Computed properties of Cu2Pt3 (P-3m1)

Cu2Pt3 was built from Cu2Al3 (P-3m1) by replacing Al by Pt.

How was it computed?
We optimised the atoms and lattice with plane-wave PBE in VASP, keeping the symmetry. For comparison we relaxed it with the machine-learned potential SevenNet-0.

Computing times, on virtual CPUs of a shared server
Method | k-points | One run
PBE (VASP) | 11×11×8 | not given
rSCAN (Quantum ESPRESSO) | 11×11×8 | 6.5 min on 8 CPUs
SevenNet-0 | n/a | under 1 s on 1 CPU
One run is the wall time to compute the 5-atom cell from scratch, at fixed geometry with those k-points, plus any analysis of its bands, orbitals and charges, which differs between methods.

The plasma energy is the unscreened one, from the bands' slopes on the Fermi surface, which was sampled on a fine grid of its own, and not on the k-mesh. It is not the plasmon's energy, which is shifted by transitions between bands. Among metals that have been measured, Drude fits to optical data mostly come within 10% of such values for simple and noble metals. They are up to about 40% lower for transition metals and their compounds, and lower still for strongly correlated ones. The mean over directions is a root mean square. Spin-orbit coupling can matter with Pt: in tests on metals with 5d elements, it lowered the plasma energy by 5% typically and 17% at most. The product ρλ of resistivity and mean free path follows from the Fermi surface alone, which was sampled on a fine grid of its own, and not on the k-mesh. It assumes one mean free path λ for all electrons, and gives neither ρ nor λ by itself. The smaller it is, the less resistivity a thin film's or wire's surfaces add. As a guide to real films it is rough: among metals that have been measured, fits to resistivity against thickness match it for some, and are larger for most, at times tenfold. The mean over directions is a harmonic one. Spin-orbit coupling can matter with Pt: in tests on W and Pt, it raised ρλ by 10 to 25%.

What does the calculation predict?
Property | Method and value
Formation energy (eV/atom) | PBE gives 0.132, SevenNet-0 gives 0.092
Volume per atom (Å³) | PBE gives 15.34, SevenNet-0 gives 15.50
Drude plasma energy (mean over directions), in eV | PBE gives 5.18
Resistivity times mean free path, ρλ (mean over directions), in 10⁻¹⁶ Ω m² | PBE gives 7.8

It has no band gap in PBE, and the states at the Fermi level are mainly Pt d and Cu d. The force field EAM disagrees on the volume per atom, giving 13.88 Å³.

What is known of its stability?
At 0 K, SevenNet-0 finds almost no stiffness against one strain. In PBE it is unstable against its elements.

Where are the atoms?
The crystal is trigonal (P-3m1). Its primitive cell in POSCAR format:
Cu2Pt3
1.0
4.1575 0 0
-2.0787 3.6005 0
0 0 5.1224
Pt Cu
3 2
Direct
0 0 0
0.3333 0.6667 0.3509
0.6667 0.3333 0.6491
0.3333 0.6667 0.8427
0.6667 0.3333 0.1573